Computed properties of CaPtAl3 (I4mm)

CaPtAl3 was derived from SrPtAl3 (I4mm) by replacing Sr by Ca.

We optimised the atoms and lattice with plane-wave r2SCAN in our DFT code, keeping the symmetry. For comparison we relaxed it with the hybrid HSE06 (our DFT code).

Computing times, on virtual CPUs of a shared Intel Xeon server
Method | k-points | One run
r2SCAN (our DFT code) | 10×10×10 | 1.7 min on 1 CPU
TPSS (VASP) | 10×10×10 | not given
HSE06 (our DFT code) | 8×8×8 | 88 s on 4 CPUs
sX-LDA (VASP) | 8×8×8 | not given
One run is the wall time to compute the 5-atom cell from scratch, at fixed geometry with those k-points, plus any analysis of its bands, orbitals and charges, which differs between methods. sX-LDA (VASP) takes its exact exchange from every second k-point along each axis.

The plasma energy is the unscreened one, from the bands' slopes on the Fermi surface, which was sampled on a fine grid of its own, and not on the k-mesh. It is not the plasmon's energy, which is shifted by transitions between bands. Among metals that have been measured, Drude fits to optical data mostly come within 10% of such values for simple and noble metals. They are up to about 40% lower for transition metals and their compounds, and lower still for strongly correlated ones. The mean over directions is a root mean square. Spin-orbit coupling can matter with Pt: in tests on metals with 5d elements, it lowered the plasma energy by 5% typically and 17% at most. The resistivity is only the part that phonons cause in a perfect, ordered crystal, by the Boltzmann equation with harmonic phonons and no thermal expansion. In tests, half of 74 compounds measured 1.1 to 2 times r2SCAN's value, or 1.2 to 2.1 times PBEsol's, in part from their defects. A quarter measured more, carbides often several times as much, and a few about a third less than was computed. Spin-orbit coupling is left out, and can matter with Pt: in tests with Ta, W, Re, Ir and Pt, leaving it out put the resistivity 4 to 36% low. The mean over directions is the inverse of the mean conductivity, and is near a polycrystal's value. HSE06 tends to make a metal's bands too wide and its moments too large, so a GGA is often nearer to measurement.

The crystal is tetragonal, I4mm (No. 107), with a = 4.213 Å, c = 11.038 Å. Its sites are Al 2a (0, 0, 0.4003), 4b (0, 1/2, 0.2463); Ca 2a (0, 0, 0.0029); Pt 2a (0, 0, 0.6232).

Property | r2SCAN | HSE06
Formation energy (eV/atom) | −0.749 | −0.751
Volume per atom (Å³) | 19.60 | 19.71
Resistivity from phonons at 300 K (mean over directions), in μΩ cm | 12.3 | n/a
Drude plasma energy (mean over directions), in eV | 5.89 | n/a

It has no band gap in r2SCAN. It has none in HSE06 or sX-LDA either.

At 0 K, r2SCAN finds no imaginary vibration in a supercell of 135 atoms.